Crystal record: PtBrCl (Cc)

PtBrCl was modelled from PdBr2 (C2/c) by making a 1 + 1 superlattice of Br and Cl (100) planes, then replacing Pd by Pt.

Structure relaxed by rev-vdW-DF2 in the program VASP. Also run on that structure: the hybrid HSE06@PBE (GPAW) and r2SCAN (Quantum ESPRESSO).

Computing times, on virtual CPUs of a shared server
Method | k-points | One run
rev-vdW-DF2 (VASP) | 10×6×10 | not given
r2SCAN (Quantum ESPRESSO) | 10×6×10 | 8.9 min on 16 CPUs
HSE06@PBE (GPAW) | 6×3×6 | not given
One run is the wall time to compute the 6-atom cell from scratch, at fixed geometry with those k-points, plus any analysis of its bands, orbitals and charges, which differs between methods.

The HSE06@PBE k-mesh misses a band edge, which was reached by a step of 0.18 eV along the rev-vdW-DF2 bands. Spin-orbit coupling is left out of the properties listed below, though the crystal holds Pt. The formation energy's elemental references include the Br2 molecule. In rev-vdW-DF2, the conduction edge lies off the points of symmetry and was only roughly located, which at times puts the electron mass 10% or more off.

The crystal is monoclinic (Cc). Its primitive cell in extended XYZ format, in Å:
6
Lattice="0 -3.7627 0 1.5033 0 -6.6553 6.0821 -1.8814 -0.1637" pbc="T T T"
Cl 5.671 -4.231 -5.503
Cl 4.919 -3.294 -2.176
Br 2.706 -2.412 -4.635
Br 1.954 -1.35 -1.307
Pt 6.794 -3.765 -3.5
Pt 6.043 -3.76 -0.172

Pt has 2 Br at 2.44 and 2 Cl at 2.34 Å.

Band gap (eV): rev-vdW-DF2 gives 0.67, HSE06@PBE gives 2.06, r2SCAN gives 1.02
Formation energy (eV/atom): rev-vdW-DF2 gives −0.380
Volume per atom (Å³): rev-vdW-DF2 gives 25.23
Harmonic-mean electron mass (m_e): rev-vdW-DF2 gives 0.600

In rev-vdW-DF2 the gap is indirect; the valence edge is mainly Pt d and Br p. Local-orbital LDA in the program SIESTA disagrees on the volume per atom, giving 22.30 Å³.

At 0 K, local-orbital LDA in the program SIESTA finds no imaginary vibration at the zone centre.